Relaxed structures from a DFT study of interstitial Li in CaF2 (Fm-3m)

They can include metastable forms and reference structures, such as a clean host or a free molecule. Learned potentials proposed many of the starting structures, and made any amorphous part.

A periodic cell (Ca20F40Li, charge +1), relaxed in r2SCAN:
61
Lattice="-2.7192 5.4383 8.1575 8.1575 5.4383 2.7192 -8.1575 5.4383 -2.7192" pbc="T T T"
F -4.088 4.101 -1.36
F -6.793 6.799 -1.367
F -4.076 6.809 -1.358
Ca -2.721 2.734 -0.005
Ca -5.443 5.471 0.009
Ca -2.727 8.174 -0.002
F -4.079 4.095 1.352
F -1.358 4.098 1.356
F 1.366 4.101 1.357
F 4.08 4.1 1.36
F -4.073 6.799 1.363
F -1.368 6.81 1.353
F 1.347 6.8 1.358
F 4.069 6.801 1.367
F -6.857 6.875 1.418
F -4.077 9.537 1.364
F -1.366 9.535 1.353
F 1.347 9.54 1.357
Ca 0.005 2.729 2.603
Ca -2.705 5.434 2.718
Ca 2.712 5.432 2.737
Li -8.153 8.232 2.712
Ca -5.328 8.166 2.722
Ca -0.019 8.174 2.697
Ca -2.711 10.908 2.716
F -9.463 9.478 4.01
F -6.88 9.458 4.005
F -1.287 4.027 4.146
F 1.296 4.029 4.143
F -4.075 6.801 4.084
F -1.379 6.821 4.07
F 1.363 6.823 4.059
F 4.08 6.811 4.072
F 6.798 6.802 4.066
F -4.086 9.542 4.086
F -1.377 9.53 4.074
F 1.36 9.533 4.063
F -4.086 12.239 4.068
F -1.305 12.309 4.125
Ca 0.003 5.583 5.436
Ca 2.732 8.172 5.419
Ca 0 10.795 5.435
Ca -5.462 10.871 5.432
Ca -2.833 13.607 5.428
Ca -2.746 8.176 5.454
F -1.306 12.318 6.731
F 1.302 12.306 6.745
F -4.085 6.808 6.799
F -1.37 6.826 6.81
F 1.372 6.819 6.804
F -4.086 9.537 6.8
F -1.365 9.534 6.809
F 1.369 9.528 6.798
F 4.077 9.54 6.784
F -4.089 12.24 6.791
Ca -2.721 5.434 8.138
Ca -2.722 10.905 8.145
Ca 0.016 8.174 8.177
Ca 2.703 10.91 8.153
Ca -0.009 13.606 8.265
F 4.069 9.535 9.508

A periodic cell (Ca20F40Li, charge -1), relaxed in r2SCAN:
61
Lattice="-2.7192 5.4383 8.1575 8.1575 5.4383 2.7192 -8.1575 5.4383 -2.7192" pbc="T T T"
F -6.786 6.792 -1.356
Ca -2.719 2.716 -0.004
Ca -5.413 5.498 -0.047
Ca -0.021 5.498 0.043
Ca -2.719 8.158 -0.001
Ca -0.025 10.81 0.04
F -4.08 4.071 1.317
F 1.348 6.793 1.35
F -1.361 4.077 1.366
F 1.37 4.076 1.363
F -4.087 6.795 1.355
F -1.399 6.799 1.358
F -6.85 6.875 1.427
F -4.088 9.513 1.356
F -1.398 9.512 1.36
F 1.348 9.516 1.351
Ca 0.03 2.715 2.621
Ca -2.765 5.373 2.693
Ca 2.742 5.373 2.671
Li -8.159 8.191 2.715
Ca -5.343 8.153 2.747
Ca -2.763 10.939 2.691
Ca -0.024 8.159 2.917
F 1.469 6.671 3.94
F 1.467 9.648 3.945
F -1.492 6.667 3.965
F 4.077 6.8 4.037
F -9.468 9.444 4.006
F -6.865 9.436 4.026
F -1.494 9.645 3.968
F -1.288 3.998 4.125
F 1.312 4.006 4.144
F -4.081 6.794 4.087
F 6.798 6.798 4.08
F -4.084 9.519 4.088
F -4.079 12.233 4.065
F -1.302 12.307 4.114
Ca 0.001 5.734 5.437
Ca 2.517 8.158 5.41
Ca 0 10.596 5.436
Ca -2.814 13.593 5.405
Ca -2.517 8.156 5.46
Ca -5.396 10.811 5.46
F -1.311 12.314 6.722
F -4.076 6.801 6.833
F -6.796 9.514 6.786
F -4.075 9.511 6.834
F 4.084 9.517 6.785
F -6.757 12.239 6.794
F -4.07 12.233 6.798
F 1.3 12.307 6.756
F -1.47 6.671 6.93
F 1.492 6.669 6.907
F -1.466 9.647 6.926
F 1.493 9.644 6.905
Ca 0.024 8.159 7.954
Ca 2.765 10.938 8.18
Ca -0.031 13.592 8.248
F 1.4 9.512 9.513
F 4.087 9.511 9.515
F 1.361 12.236 9.508

A periodic cell (Ca20F40Li, atomic moments summing to 0.4 μB), relaxed in r2SCAN:
61
Lattice="-2.7192 5.4383 8.1575 8.1575 5.4383 2.7192 -8.1575 5.4383 -2.7192" pbc="T T T"
F -6.783 6.79 -1.352
Ca -2.719 2.716 -0.003
Ca -5.423 5.475 -0.019
Ca -0.015 5.476 0.014
Ca -2.719 8.157 -0.003
Ca -0.016 10.836 0.012
F -4.073 4.074 1.336
F 1.345 6.792 1.347
F 1.346 9.519 1.347
F -1.357 4.079 1.361
F 1.373 4.081 1.366
F -4.082 6.794 1.36
F -1.38 6.799 1.351
F -6.853 6.87 1.425
F -4.081 9.516 1.361
F -1.378 9.513 1.352
Ca 0.021 2.716 2.606
Ca -2.735 5.398 2.701
Ca 2.735 5.397 2.701
Li -8.158 8.184 2.715
Ca -5.329 8.154 2.737
Ca -2.735 10.914 2.701
Ca -0.025 8.157 2.799
F -1.446 6.724 4.007
F 1.428 6.728 3.988
F -9.465 9.447 4.009
F -6.871 9.444 4.018
F -1.447 9.587 4.01
F 1.426 9.59 3.99
F -1.286 4.004 4.133
F 1.308 4.01 4.143
F -4.087 6.792 4.089
F 4.084 6.798 4.057
F 6.802 6.794 4.077
F -4.09 9.52 4.091
F -4.07 12.23 4.063
F -1.295 12.302 4.124
Ca 0 5.662 5.435
Ca 2.637 8.158 5.409
Ca 0 10.665 5.436
Ca -2.829 13.593 5.414
Ca -2.635 8.157 5.462
Ca -5.423 10.836 5.451
F -1.306 12.308 6.725
F 1.295 12.302 6.745
F -4.084 6.799 6.814
F -6.801 9.517 6.79
F -4.083 9.513 6.816
F 4.09 9.52 6.781
F -6.778 12.237 6.8
F -4.075 12.232 6.792
F -1.428 6.726 6.884
F 1.447 6.725 6.863
F -1.426 9.59 6.881
F 1.447 9.587 6.862
Ca 0.026 8.158 8.072
Ca 2.735 10.914 8.17
Ca -0.021 13.592 8.264
F 1.379 9.513 9.519
F 4.082 9.516 9.51
F 1.356 12.233 9.512

A periodic cell (Ca20F40Li, charge +1), relaxed in r2SCAN:
61
Lattice="-2.7192 5.4383 8.1575 8.1575 5.4383 2.7192 -8.1575 5.4383 -2.7192" pbc="T T T"
F -4.119 4.086 -1.363
F -6.811 6.805 -1.371
Ca -2.764 2.72 -0.001
Ca -5.484 5.418 -0.02
Ca -2.874 8.144 -0.026
Li -0.099 8.258 0.101
F 1.351 4.08 1.342
F -6.818 6.797 1.344
F -4.107 6.775 1.342
F -1.312 6.903 1.252
F 1.271 6.864 1.291
F 1.238 9.449 1.272
F -4.115 9.52 1.331
F -1.334 9.473 1.306
F -4.11 4.076 1.357
F -1.388 4.097 1.35
Ca -0.014 2.731 2.715
Ca -2.739 5.442 2.693
Ca 2.678 5.456 2.697
Ca -5.46 8.159 2.702
Ca -2.741 10.863 2.684
Ca -0.028 8.151 2.841
F -4.101 9.519 4.049
F -1.378 4.079 4.064
F 1.337 4.081 4.064
F -4.109 6.788 4.051
F -1.398 6.779 4.061
F 1.334 6.787 4.078
F 4.05 6.791 4.06
F 6.771 6.816 4.068
F -9.57 9.477 4.117
F -6.812 9.516 4.063
F -1.393 9.523 4.073
F 1.337 9.523 4.069
F -4.094 12.226 4.051
F -1.366 12.219 4.053
Ca -2.728 13.576 5.333
Ca -0.028 5.414 5.439
Ca 2.704 8.149 5.433
Ca -2.77 8.158 5.402
Ca -5.449 10.881 5.417
Ca -0.027 10.891 5.437
F -4.121 6.778 6.771
F -1.382 6.814 6.764
F 1.336 6.791 6.78
F -4.121 9.492 6.778
F -1.384 9.512 6.766
F 1.342 9.519 6.773
F 4.062 9.523 6.805
F -6.839 12.22 6.768
F -4.074 12.248 6.809
F 1.346 12.224 6.784
F -1.428 12.284 6.829
Ca -2.74 5.571 8.138
Ca -0.008 8.164 8.121
Ca -2.743 10.782 8.128
Ca 2.705 10.863 8.141
Ca 0.072 13.59 8.139
F 1.348 9.527 9.485
F 1.333 12.226 9.505
F 4.164 9.395 9.624

A periodic cell (Ca20F40Li, atomic moments summing to 0.4 μB), relaxed in r2SCAN:
61
Lattice="-2.7192 5.4383 8.1575 8.1575 5.4383 2.7192 -8.1575 5.4383 -2.7192" pbc="T T T"
F -4.115 4.096 -1.358
F -6.814 6.815 -1.354
F -4.117 6.821 -1.357
Ca -2.765 2.781 0.022
Ca -5.476 5.457 0.005
Ca -2.765 8.137 0.015
Ca -0.053 5.451 0.102
F -4.128 4.107 1.361
F -1.412 4.098 1.362
F 1.323 4.098 1.369
F 4.046 4.106 1.38
F -6.831 6.822 1.371
F -4.128 6.814 1.364
F -1.406 6.82 1.363
F 1.326 6.817 1.353
F 4.05 6.815 1.385
F -4.102 9.532 1.366
F -1.373 9.534 1.357
F 1.342 9.544 1.361
Ca -2.724 10.894 2.62
Ca -0.02 2.7 2.706
Ca 2.692 5.458 2.723
Ca -5.485 8.222 2.709
Ca -0.014 8.222 2.702
Ca -2.773 5.468 2.822
F -1.312 4.041 3.987
F -4.198 6.908 4.019
F -1.322 6.905 3.997
F 1.335 4.106 4.067
F 1.328 6.814 4.057
F 4.051 6.821 4.096
F 6.782 6.819 4.077
F -6.828 9.531 4.068
F 1.329 9.534 4.086
F -4.038 9.62 4.144
F -1.43 9.601 4.131
F -1.434 12.205 4.135
F -9.451 9.465 4.159
F -4.013 12.19 4.171
Ca -0.125 5.466 5.416
Ca -2.744 8.002 5.446
Ca 2.669 8.139 5.424
Ca -5.586 10.895 5.426
Li -2.831 11.065 5.427
Ca -2.747 13.884 5.431
Ca 0.052 10.887 5.457
F 3.949 9.471 6.719
F -4.067 9.616 6.741
F -4.067 12.203 6.738
F -1.489 12.188 6.72
F 1.337 6.821 6.781
F 1.327 9.535 6.812
F -1.447 9.591 6.765
F 1.313 12.257 6.817
F -4.176 6.906 6.883
F -1.297 6.894 6.868
Ca -2.726 5.47 8.063
Ca -0.016 8.226 8.176
Ca 2.78 10.906 8.183
Ca -0.017 13.574 8.182
F 3.97 9.474 9.61

A periodic cell (Ca20F40Li, atomic moments summing to 0.4 μB), relaxed in r2SCAN:
61
Lattice="-2.7192 5.4383 8.1575 8.1575 5.4383 2.7192 -8.1575 5.4383 -2.7192" pbc="T T T"
F -4.047 4.093 -1.329
F -6.77 6.805 -1.345
F -4.045 6.804 -1.326
Ca -2.704 2.662 0.03
Ca -5.407 5.45 -0.035
Ca 0.015 5.449 0.016
Ca -2.701 8.235 0.029
F -4.111 4.135 1.448
F -1.343 4.088 1.368
F 1.366 4.094 1.37
F -6.753 6.78 1.416
F -4.113 6.762 1.448
F -1.344 6.812 1.369
F 1.363 6.807 1.372
F -4.118 9.469 1.42
F -1.268 9.458 1.438
F 1.387 9.531 1.375
Ca -2.692 10.889 2.608
Ca 0.061 2.743 2.746
Ca -2.606 5.45 2.713
Ca 2.808 5.452 2.723
Ca 8.087 5.451 2.739
Ca 0.06 8.156 2.751
Ca -5.444 8.255 2.756
F -1.349 4.083 4.09
F 1.366 4.11 4.106
F -4.13 6.741 4.051
F -1.345 6.813 4.09
F 1.367 6.792 4.107
F 4.038 6.871 4.141
F -9.506 9.532 4.08
F -6.795 9.528 4.117
F -4.058 9.54 4.093
F -1.343 9.53 4.071
F 1.408 9.565 4.138
F -4.056 12.245 4.093
F -1.341 12.245 4.074
F 6.887 6.88 4.157
Ca -2.697 8.19 5.415
Ca -0.075 10.883 5.433
Ca -2.7 13.585 5.419
Ca -0.004 5.451 5.467
Ca 2.707 8.086 5.48
Ca -5.4 10.89 5.489
Li 2.773 10.9 5.862
F -1.35 6.803 6.795
F 1.366 6.793 6.836
F -3.975 6.913 6.762
F -4.053 9.533 6.816
F -1.341 9.524 6.801
F 1.434 9.595 6.763
F 4.012 9.615 6.771
F -4.047 12.238 6.818
F 1.459 12.154 6.75
F -1.33 12.254 6.801
Ca -0.017 8.14 8.146
Ca -0.02 13.632 8.154
Ca 2.731 10.885 8.533
F 1.273 9.425 9.478
F 4.183 9.424 9.482
F 1.274 12.35 9.472

A periodic cell (Ca20F40Li, charge -1), relaxed in r2SCAN:
61
Lattice="-2.7192 5.4383 8.1575 8.1575 5.4383 2.7192 -8.1575 5.4383 -2.7192" pbc="T T T"
F -6.793 6.798 -1.412
F -4.071 4.094 -1.346
F -4.07 6.804 -1.337
Ca -2.74 2.658 0.016
Ca -5.439 5.446 -0.033
Ca -2.743 8.228 0.022
Ca -0.025 10.868 0.055
F -4.078 4.085 1.338
F -1.345 4.075 1.327
F 1.398 4.091 1.328
F -6.792 6.802 1.289
F -1.345 6.8 1.335
F 1.401 6.802 1.333
F -4.109 9.532 1.334
F -1.364 9.518 1.337
F 1.362 9.522 1.335
F -4.074 6.792 1.357
Ca 0.036 2.785 2.643
Ca -2.675 5.427 2.597
Ca 2.718 5.444 2.698
Ca -5.473 8.105 2.672
Ca 0.028 8.101 2.654
Ca -2.738 10.911 2.89
F -4.22 9.434 3.931
F -1.236 9.42 3.912
F -1.247 12.386 3.929
F 6.793 6.8 4.048
F 1.364 9.533 4.02
F -9.562 9.579 4.028
F 1.369 4.081 4.054
F -1.364 4.15 4.09
F -1.399 6.732 4.108
F -3.977 6.757 4.134
F 1.353 6.8 4.057
F 4.041 6.804 4.059
F -6.799 9.515 4.066
Ca 0.092 5.425 5.44
Li -2.727 5.803 5.374
Ca 2.674 8.224 5.389
Ca -2.716 8.558 5.407
Ca -5.239 10.914 5.435
Ca -0.187 10.901 5.385
Ca -2.707 13.384 5.418
F -4.042 6.741 6.713
F -1.455 6.727 6.686
F 3.959 6.965 6.678
F 1.346 6.797 6.784
F 1.372 9.515 6.767
F 4.158 9.629 6.82
F 1.383 12.236 6.763
F -4.199 9.419 6.91
F -1.209 9.411 6.886
F -4.171 12.385 6.902
F -1.215 12.376 6.877
Ca -2.686 10.901 7.934
Ca 2.631 10.866 8.113
Ca 0.046 8.098 8.158
Ca 0.05 13.667 8.164
F 1.353 9.523 9.493
F 4.095 9.589 9.461
F 1.368 12.237 9.494

A periodic cell (Ca20F40Li, charge -1), relaxed in r2SCAN:
61
Lattice="-2.7192 5.4383 8.1575 8.1575 5.4383 2.7192 -8.1575 5.4383 -2.7192" pbc="T T T"
F -6.139 4.695 -1.964
F -6.746 7.041 -1.321
Ca -5.3 5.599 -0.069
Ca -2.69 2.706 0.012
Ca -2.562 8.212 0.164
F -4.098 9.663 1.227
F -1.36 4.014 1.341
F -4.039 6.772 1.29
F -4.098 4.105 1.352
F 1.336 4.308 1.402
F -1.27 6.556 1.371
F -6.715 6.781 1.366
F 1.461 7.331 1.533
Li 1.132 9.125 1.81
F -2.627 8.289 2.643
Ca 0.009 2.734 2.726
Ca -2.763 5.413 2.723
Ca 2.714 5.541 2.703
Ca -5.227 8.21 2.677
Ca -2.584 10.71 2.715
Ca -0.431 7.919 2.963
F 1.424 9.396 3.624
F -9.512 9.427 3.929
F -1.366 4.013 4.019
F 4.074 6.842 4.039
F -6.692 9.537 4.049
F -4.05 12.235 4.03
F 1.392 4.057 4.095
F -4.147 6.732 4.104
F 1.265 6.751 4.128
F 6.797 6.796 4.063
F -1.326 12.206 4.088
F -4.091 9.594 4.177
F -1.511 6.539 4.311
F -1.259 9.508 4.349
Ca -2.76 8.144 5.428
Ca 2.737 8.124 5.367
Ca 0.063 10.932 5.418
Ca -2.728 13.568 5.4
Ca 0.026 5.369 5.502
Ca -5.397 10.931 5.454
F 1.392 9.523 6.642
F 1.427 12.26 6.733
F -4.102 6.818 6.77
F -1.296 6.845 6.818
F 1.396 6.818 6.796
F -6.618 9.506 6.831
F -4.014 9.523 6.808
F 4.059 9.473 6.77
F -1.283 12.206 6.842
F -6.687 12.335 6.77
F -4.024 12.258 6.808
F -1.309 9.523 6.873
Ca 0.148 13.63 8.022
Ca -2.701 5.513 8.076
Ca 0.053 8.195 8.148
Ca 2.716 10.849 8.138
Ca -2.705 10.858 8.102
F 1.369 12.246 9.449
F 4.069 9.543 9.461
F 1.336 9.573 9.458

A periodic cell (Ca39F78Li, charge +1), relaxed in r2SCAN:
118
Lattice="-8.1575 5.4383 8.1575 -8.1575 -8.1575 5.4383 8.1575 5.4383 8.1575" pbc="T T T"
Ca -0.004 0.002 0.003
F -1.362 -1.36 1.363
Ca -2.714 -0.007 2.715
F -4.074 -4.08 4.077
F -4.074 -1.356 4.076
F -1.362 -1.36 4.081
F -1.363 1.349 4.069
F -4.141 1.424 4.142
F 1.358 1.36 4.075
Ca -5.439 -5.42 5.444
Ca -2.712 -2.726 5.442
Ca -5.44 -0.115 5.441
Ca 0.011 -0.014 5.436
Ca -2.592 2.713 5.437
Ca 2.721 2.717 5.437
Li -5.43 2.774 5.435
F -6.734 1.424 6.739
F -4.137 1.421 6.741
F -6.732 4.016 6.732
F -4.149 4.011 6.722
F -6.795 -6.795 6.792
F -6.796 -4.07 6.799
F -4.082 -4.07 6.802
F -6.808 -1.353 6.811
F -4.071 -1.352 6.808
F -1.358 -1.363 6.801
F -1.358 1.348 6.802
F 1.358 1.356 6.794
F -1.366 4.082 6.809
F 1.357 4.073 6.797
F 4.082 4.072 6.801
Ca -8.147 -5.44 8.145
Ca -5.438 -2.724 8.174
Ca -8.163 -0.007 8.164
Ca -2.714 -0.005 8.162
Ca 0.01 2.715 8.168
Ca -2.713 5.442 8.161
Ca 2.72 5.418 8.151
Ca -5.438 2.714 8.281
F -9.518 -4.073 9.509
F -6.802 -4.08 9.52
F -4.073 -4.079 9.518
F -9.517 -1.362 9.517
F -6.794 -1.356 9.522
F -4.082 -1.355 9.523
F -1.362 -1.36 9.513
F 1.363 1.348 9.512
F -9.512 1.361 9.516
F -6.806 1.35 9.519
F -4.07 1.352 9.516
F -1.363 1.361 9.516
F -6.804 4.087 9.508
F -4.07 4.088 9.508
F -1.356 4.079 9.517
F 1.362 4.071 9.523
F 4.078 4.072 9.523
Ca -8.148 -2.711 10.878
Ca -2.727 -2.711 10.877
Ca -10.866 0.008 10.873
Ca -5.438 -0.008 10.896
Ca -0.011 0.008 10.872
Ca -8.167 2.721 10.885
Ca -2.708 2.721 10.885
Ca 2.719 2.702 10.872
Ca -0.004 5.432 10.873
Ca -5.437 5.453 10.88
F -12.229 -1.363 12.243
F -9.519 -1.362 12.23
F -6.798 -1.365 12.246
F -4.078 -1.365 12.244
F -1.357 -1.364 12.232
F -9.519 1.359 12.238
F -6.801 1.358 12.237
F -4.075 1.356 12.239
F -1.358 1.359 12.235
F 1.354 1.359 12.236
F -6.796 4.079 12.227
F -4.078 4.079 12.225
F -1.357 4.078 12.24
F 1.354 4.082 12.23
F -4.075 6.798 12.235
F -1.356 6.789 12.226
F 1.417 6.856 12.297
Ca -8.169 -0.005 13.587
Ca -2.708 -0.006 13.588
Ca -5.438 2.721 13.578
Ca -0.009 2.711 13.599
Ca -2.727 5.424 13.594
Ca -0.122 8.151 13.597
F -12.238 -1.355 14.946
F -6.795 4.07 14.948
F -9.521 -1.363 14.954
F -6.806 -1.373 14.957
F -4.071 -1.375 14.962
F -1.355 -1.364 14.951
F -9.515 1.355 14.954
F -6.808 1.362 14.961
F -4.071 1.362 14.957
F -1.364 1.353 14.957
F -4.082 4.068 14.951
F -1.359 4.074 14.957
F -4.072 6.793 14.95
F -1.357 6.785 14.964
F -1.354 9.521 14.963
Ca -5.44 -0.006 16.189
Ca -10.886 0 16.303
Ca -8.165 2.722 16.307
Ca -2.713 2.72 16.309
Ca -5.438 5.443 16.295
Ca -2.727 8.154 16.327
F -6.724 1.287 17.744
F -4.144 1.293 17.739
F -9.51 1.365 17.668
F -6.809 4.07 17.661
F -4.07 4.073 17.66
F -4.081 6.787 17.673
Ca -5.439 2.853 19.03
F -6.805 4.079 20.396

A periodic cell (Ca39F78Li, charge -1), relaxed in r2SCAN:
118
Lattice="-8.1575 5.4383 8.1575 -8.1575 -8.1575 5.4383 8.1575 5.4383 8.1575" pbc="T T T"
F -1.366 -1.332 1.362
Ca -2.721 0.024 2.718
F -4.076 -4.054 4.074
F -4.074 -1.337 4.074
F -1.361 -1.334 4.077
F -1.36 1.373 4.067
F 1.357 1.385 4.074
F -4.144 1.45 4.141
Ca -5.439 -5.399 5.448
Ca -2.706 -2.7 5.44
Ca -5.44 -0.085 5.436
Ca 0.01 0.011 5.434
Ca -2.598 2.737 5.435
Ca 2.72 2.742 5.434
Li -5.439 2.802 5.434
F -6.734 1.447 6.734
F -4.142 1.446 6.737
F -6.729 4.034 6.723
F -4.149 4.034 6.719
F -6.8 -6.772 6.792
F -6.799 -4.044 6.796
F -4.081 -4.045 6.798
F -6.808 -1.335 6.806
F -4.072 -1.334 6.803
F -1.357 -1.338 6.802
F -1.353 1.374 6.8
F 1.355 1.384 6.794
F -1.363 4.108 6.804
F 1.358 4.1 6.794
F 4.081 4.099 6.797
Ca -8.149 -5.415 8.143
Ca -5.439 -2.702 8.175
Ca -8.158 0.025 8.155
Ca -2.72 0.026 8.153
Ca 0.009 2.744 8.165
Ca -5.439 2.738 8.276
F -6.803 -4.056 9.518
F -4.073 -4.055 9.515
F -9.514 -4.047 9.507
F -9.515 -1.336 9.51
F -6.796 -1.331 9.516
F -4.082 -1.33 9.517
F -1.366 -1.333 9.506
F -9.514 1.387 9.51
F -6.807 1.375 9.521
F -4.071 1.376 9.518
F -1.363 1.387 9.511
F 1.363 1.375 9.51
F -6.805 4.112 9.509
F -4.073 4.11 9.511
F -1.354 4.106 9.516
F 1.358 4.098 9.519
F 4.08 4.099 9.517
Ca -8.147 -2.685 10.875
Ca -2.73 -2.684 10.873
Ca -10.861 0.034 10.87
Ca -5.439 0.012 10.893
Ca -0.017 0.034 10.869
Ca -8.17 2.746 10.882
Ca -2.708 2.745 10.881
Ca 2.719 2.735 10.865
Ca -5.439 5.478 10.879
Ca 0.001 5.462 10.875
F -12.231 -1.33 12.24
F -9.518 -1.338 12.23
F -6.801 -1.34 12.243
F -4.078 -1.34 12.241
F -1.36 -1.339 12.232
F -9.52 1.385 12.236
F -6.801 1.382 12.234
F -4.077 1.382 12.235
F -1.358 1.384 12.233
F 1.355 1.383 12.233
F -6.799 4.104 12.225
F -4.077 4.105 12.222
F -1.36 4.103 12.236
F 1.354 4.1 12.228
F -4.078 6.822 12.232
F -1.361 6.812 12.222
F 1.416 6.881 12.296
Ca -10.878 -2.698 13.592
Ca -5.439 -2.713 13.586
Ca 0 -2.697 13.591
Ca -8.171 0.021 13.586
Ca -2.708 0.021 13.586
Ca -5.439 2.75 13.575
Ca -0.015 2.737 13.596
Ca -2.729 5.449 13.591
Ca -0.121 8.174 13.592
F -12.236 -1.333 14.945
F -6.806 -1.347 14.948
F -1.355 -1.342 14.948
F -4.072 1.387 14.95
F -6.798 4.096 14.947
F -4.081 4.094 14.948
F -4.072 6.821 14.948
F -9.523 -1.342 14.95
F -4.072 -1.349 14.954
F -9.516 1.38 14.951
F -6.808 1.388 14.954
F -1.363 1.378 14.954
F -1.361 4.1 14.957
F -1.365 6.81 14.96
F -1.357 9.547 14.959
Ca -5.439 0.017 16.19
Ca -10.887 0.023 16.3
Ca -8.161 2.739 16.31
Ca -2.718 2.738 16.31
Ca -5.438 5.471 16.29
Ca -2.727 8.181 16.323
F -6.721 1.31 17.741
F -4.146 1.318 17.737
F -9.518 1.39 17.667
F -6.81 4.103 17.66
F -4.068 4.106 17.658
F -4.082 6.813 17.672
Ca -5.438 2.873 19.027
F -6.805 4.11 20.393

A periodic cell (Ca39F78Li, charge -1), relaxed in r2SCAN:
118
Lattice="-8.1575 5.4383 8.1575 -8.1575 -8.1575 5.4383 8.1575 5.4383 8.1575" pbc="T T T"
F -1.259 -1.222 1.256
Ca -2.717 -0.138 2.715
F -4.084 1.421 4.091
F -1.348 1.423 4.096
F 1.376 1.401 4.087
F -4.207 -4.134 4.205
F -4.18 -1.212 4.179
F -1.253 -1.21 4.177
Ca -2.717 -2.658 5.294
Ca -2.718 2.691 5.434
Ca 2.756 2.742 5.444
Ca -5.467 -5.438 5.473
Ca -5.463 0.064 5.464
Ca 0.027 0.065 5.465
F -6.808 -6.775 6.82
F -6.808 -4.062 6.806
F -4.085 -4.066 6.815
F -6.787 -1.353 6.786
F -4.082 -1.313 6.815
F -1.354 -1.311 6.818
F -6.806 1.402 6.806
F -4.082 1.405 6.821
F -1.355 1.408 6.818
F 1.372 1.402 6.808
F -6.794 4.101 6.789
F -4.047 4.136 6.764
F -1.389 4.139 6.764
F 1.36 4.101 6.786
F 4.071 4.123 6.777
Ca -5.406 -2.701 8.134
Ca -8.126 -0.008 8.121
Ca -8.178 -5.421 8.168
Ca -2.718 0.012 8.157
Ca -5.449 2.751 8.177
Ca 0.016 2.75 8.176
Ca -2.717 5.446 8.24
F -9.379 1.311 9.378
F 3.984 4.215 9.412
F -6.789 -4.063 9.507
F -9.555 -3.997 9.548
F -4.072 -4.05 9.514
F -6.787 -1.345 9.502
F -4.081 -1.331 9.525
F -1.355 -1.331 9.523
F -6.768 1.373 9.506
F -4.064 1.389 9.519
F -1.369 1.389 9.52
F 1.335 1.374 9.502
F -6.772 4.119 9.499
F -4.073 4.092 9.527
F -1.36 4.092 9.522
F 1.339 4.119 9.501
F -9.575 -1.401 9.564
Ca -8.063 -2.707 10.863
Ca -2.718 -2.695 10.886
Li -10.876 -2.163 10.857
Ca -5.439 0.055 10.867
Ca 0.005 0.055 10.865
Ca -10.871 0.51 10.871
Ca -2.717 2.734 10.891
Ca -8.293 2.777 10.873
Ca 2.861 2.775 10.873
Ca -5.457 5.447 10.889
Ca 0.023 5.447 10.889
F -12.169 -1.418 12.159
F -9.576 -1.411 12.161
F -6.813 -1.325 12.224
F -4.081 -1.315 12.225
F -1.351 -1.315 12.227
F -6.771 1.376 12.239
F -4.066 1.386 12.242
F -1.366 1.386 12.239
F 1.337 1.375 12.24
F -6.78 4.12 12.244
F -4.07 4.104 12.235
F -1.365 4.103 12.235
F 1.347 4.119 12.241
F -4.074 6.824 12.207
F -1.358 6.825 12.206
F 1.348 6.839 12.246
F -9.384 1.309 12.365
Ca -5.451 -2.662 13.573
Ca 0.017 -2.661 13.573
Ca -8.125 0.002 13.631
Ca -2.717 0.002 13.606
Ca -5.46 2.737 13.565
Ca 0.025 2.737 13.565
Ca -2.716 5.488 13.586
Ca -0.033 8.181 13.601
F -12.242 -1.352 14.941
F -9.509 -1.351 14.946
F -4.081 1.387 14.946
F -1.353 1.386 14.949
F -6.807 4.087 14.941
F -4.085 4.096 14.94
F -1.348 4.096 14.938
F -4.08 6.807 14.918
F -1.357 6.808 14.921
F -1.346 9.563 14.932
F -6.784 -1.335 14.976
F -4.083 -1.31 14.954
F -1.352 -1.309 14.953
F -9.508 1.373 14.971
F -6.784 1.377 14.967
Ca -2.717 2.741 16.205
Ca -10.875 0.044 16.297
Ca -5.414 0.017 16.325
Ca -8.188 2.739 16.291
Ca -5.466 5.43 16.278
Ca -2.716 8.211 16.444
F -4.21 6.744 17.538
F -9.524 1.388 17.673
F -6.807 1.376 17.662
F -4.041 1.438 17.708
F -4.015 4.033 17.718
F -6.805 4.093 17.66
Ca -5.53 2.73 19.019
F -6.778 4.115 20.378
